Monoclinic SnSi5N8 from first principles

The starting structure is that of Si3N4 (P6_3/m), with 1/6 of the Si replaced by Sn in one ordered arrangement.

Method
The geometry is from r2SCAN (VASP, 520 eV cutoff) under symmetry constraints. Values from PBEsol (VASP) and the machine-learned potential PET-OMat-S follow a separate relaxation.

Computing times, on virtual CPUs of a shared AMD EPYC server
Method | k-points | One run
r2SCAN (VASP) | 4×9×4 | not given
r2SCAN (GPAW) | 4×9×4 | 8.3 min on 8 CPUs
PBEsol (VASP) | 4×9×4 | not given
mBJ (VASP) | 4×9×4 | not given
HSEsol (VASP) | 2×5×2 | not given
PET-OMat-S | n/a | under 1 s on 1 CPU
One run is the wall time to compute the 14-atom cell from scratch, at fixed geometry with those k-points, plus any analysis of its bands, orbitals and charges, which differs between methods.

The hardness isn't simulated, but is estimated as 0.151 times the shear modulus, by Teter's empirical rule. In tests on known covalent crystals, that was typically within 20% of the measured hardness, and at times 50% off. It leaves out the hardening of real samples by alloying, dopants and other defects.

Structure
The crystal is monoclinic (Pm). Its primitive cell in extended XYZ format, in Å:
14
Lattice="3.881 0 6.6686 0 -2.9848 0 4.0197 0 -6.749" pbc="T T T"
N 4.03 0 -2.296
N 4.082 -1.492 2.28
N 4.956 0 4.509
N 2.641 -1.492 -0.445
N 6.512 -1.492 -2.081
N 5.095 0 -4.836
N 2.849 -1.492 -4.412
N 5.45 0 0.171
Si 2.605 0 -1.305
Si 4.164 -1.492 4.016
Si 3.659 0 -3.979
Si 5.639 0 -1.598
Si 5.402 -1.492 1.147
Sn 2.242 -1.492 1.518

Stability
At 0 K, PBEsol finds no imaginary vibration at the zone centre.

Properties
Property | r2SCAN | PBEsol | PET-OMat-S
Formation energy (eV/atom) | −0.981 | −0.932 | −0.834
Mean static permittivity | n/a | 9.6 | n/a
Bulk modulus (GPa) | n/a | 184 | 176
Vickers hardness estimate (GPa) | n/a | 13.3 | 13.3
Mean electronic permittivity | n/a | 4.65 | n/a

In GPAW, r2SCAN gives a formation energy of −0.894 eV/atom.